Relaxed structures: LiAlO2

In LiAlO2, every Li atom was replaced by Na or Ag. Each began in the structure of LiAlO2, and the atoms and the lattice relaxed within its symmetry.

LiAlO2 (I-42d), relaxed in LDA (our DFT code):
{"group": "I-42d", "cell": {"a": 4.329, "c": 8.293}, "sites": [["Al", "4b", 0, 0, 0.5], ["Li", "4a", 0, 0, 0], ["O", "8d", 0.2125, 0.75, 0.625]]}

LiAlO2 (I-42d), relaxed in OFR2 (VASP):
{"group": "I-42d", "cell": {"a": 4.402, "c": 8.299}, "sites": [["Al", "4b", 0, 0, 0.5], ["Li", "4a", 0, 0, 0], ["O", "8d", 0.2099, 0.75, 0.625]]}

LiAlO2 (I-42d), relaxed in MS2 (VASP):
{"group": "I-42d", "cell": {"a": 4.389, "c": 8.326}, "sites": [["Al", "4b", 0, 0, 0.5], ["Li", "4a", 0, 0, 0], ["O", "8d", 0.2082, 0.75, 0.625]]}

LiAlO2 (I-42d), relaxed in HISS (our DFT code):
{"group": "I-42d", "cell": {"a": 4.387, "c": 8.291}, "sites": [["Al", "4b", 0, 0, 0.5], ["Li", "4a", 0, 0, 0], ["O", "8d", 0.2052, 0.75, 0.625]]}

LiAlO2 (I-42d), relaxed in vdW-DF (SIESTA):
{"group": "I-42d", "cell": {"a": 4.502, "c": 8.472}, "sites": [["Al", "4b", 0, 0, 0.5], ["Li", "4a", 0, 0, 0], ["O", "8d", 0.205, 0.75, 0.625]]}

NaAlO2 (I-42d), relaxed in LDA (our DFT code):
{"group": "I-42d", "cell": {"a": 4.962, "c": 7.616}, "sites": [["Al", "4b", 0, 0, 0.5], ["Na", "4a", 0, 0, 0], ["O", "8d", 0.1605, 0.75, 0.625]]}

NaAlO2 (I-42d), relaxed in MS2 (VASP):
{"group": "I-42d", "cell": {"a": 5.011, "c": 7.7}, "sites": [["Al", "4b", 0, 0, 0.5], ["Na", "4a", 0, 0, 0], ["O", "8d", 0.156, 0.75, 0.625]]}

NaAlO2 (I-42d), relaxed in HISS (our DFT code):
{"group": "I-42d", "cell": {"a": 4.999, "c": 7.722}, "sites": [["Al", "4b", 0, 0, 0.5], ["Na", "4a", 0, 0, 0], ["O", "8d", 0.1528, 0.75, 0.625]]}

NaAlO2 (I-42d), relaxed in vdW-DF (SIESTA):
{"group": "I-42d", "cell": {"a": 5.145, "c": 7.778}, "sites": [["Al", "4b", 0, 0, 0.5], ["Na", "4a", 0, 0, 0], ["O", "8d", 0.1536, 0.75, 0.625]]}

AgAlO2 (I-42d), relaxed in OFR2 (VASP):
{"group": "I-42d", "cell": {"a": 4.942, "c": 8.224}, "sites": [["Ag", "4a", 0, 0, 0], ["Al", "4b", 0, 0, 0.5], ["O", "8d", 0.1478, 0.75, 0.625]]}

AgAlO2 (I-42d), relaxed in MS2 (VASP):
{"group": "I-42d", "cell": {"a": 4.957, "c": 8.199}, "sites": [["Ag", "4a", 0, 0, 0], ["Al", "4b", 0, 0, 0.5], ["O", "8d", 0.1436, 0.75, 0.625]]}

AgAlO2 (I-42d), relaxed in HISS (our DFT code):
{"group": "I-42d", "cell": {"a": 4.967, "c": 8.158}, "sites": [["Ag", "4a", 0, 0, 0], ["Al", "4b", 0, 0, 0.5], ["O", "8d", 0.1419, 0.75, 0.625]]}

AgAlO2 (I-42d), relaxed in vdW-DF (SIESTA):
{"group": "I-42d", "cell": {"a": 5.149, "c": 8.238}, "sites": [["Ag", "4a", 0, 0, 0], ["Al", "4b", 0, 0, 0.5], ["O", "8d", 0.1361, 0.75, 0.625]]}
